Relaxed structures: Mg2Ge

Hydrostatic pressure was applied to Mg2Ge. The atoms and the lattice relaxed at each pressure.

Mg2Ge (Fm-3m), at 0.5 GPa, relaxed in r2SCAN (VASP):
{"group": "Fm-3m", "cell": {"a": 6.334}, "sites": [["Ge", "4a", 0, 0, 0], ["Mg", "8c", 0.25, 0.25, 0.25]]}

Mg2Ge (Fm-3m), at 0.5 GPa, relaxed in PBE (Quantum ESPRESSO):
{"group": "Fm-3m", "cell": {"a": 6.396}, "sites": [["Ge", "4a", 0, 0, 0], ["Mg", "8c", 0.25, 0.25, 0.25]]}

Mg2Ge (Fm-3m), at 0.5 GPa, relaxed in r2SCAN+rVV10 (VASP):
{"group": "Fm-3m", "cell": {"a": 6.324}, "sites": [["Ge", "4a", 0, 0, 0], ["Mg", "8c", 0.25, 0.25, 0.25]]}

Mg2Ge (Fm-3m), at 0.5 GPa, relaxed in LDA (SIESTA):
{"group": "Fm-3m", "cell": {"a": 6.31}, "sites": [["Ge", "4a", 0, 0, 0], ["Mg", "8c", 0.25, 0.25, 0.25]]}

Mg2Ge (Fm-3m), at 1 GPa, relaxed in PBE (Quantum ESPRESSO):
{"group": "Fm-3m", "cell": {"a": 6.375}, "sites": [["Ge", "4a", 0, 0, 0], ["Mg", "8c", 0.25, 0.25, 0.25]]}

Mg2Ge (Fm-3m), at 1 GPa, relaxed in r2SCAN+rVV10 (VASP):
{"group": "Fm-3m", "cell": {"a": 6.307}, "sites": [["Ge", "4a", 0, 0, 0], ["Mg", "8c", 0.25, 0.25, 0.25]]}

Mg2Ge (Fm-3m), at 1 GPa, relaxed in LDA (SIESTA):
{"group": "Fm-3m", "cell": {"a": 6.292}, "sites": [["Ge", "4a", 0, 0, 0], ["Mg", "8c", 0.25, 0.25, 0.25]]}

Mg2Ge (Fm-3m), at 1.5 GPa, relaxed in r2SCAN (VASP):
{"group": "Fm-3m", "cell": {"a": 6.299}, "sites": [["Ge", "4a", 0, 0, 0], ["Mg", "8c", 0.25, 0.25, 0.25]]}

Mg2Ge (Fm-3m), at 1.5 GPa, relaxed in r2SCAN+rVV10 (VASP):
{"group": "Fm-3m", "cell": {"a": 6.29}, "sites": [["Ge", "4a", 0, 0, 0], ["Mg", "8c", 0.25, 0.25, 0.25]]}
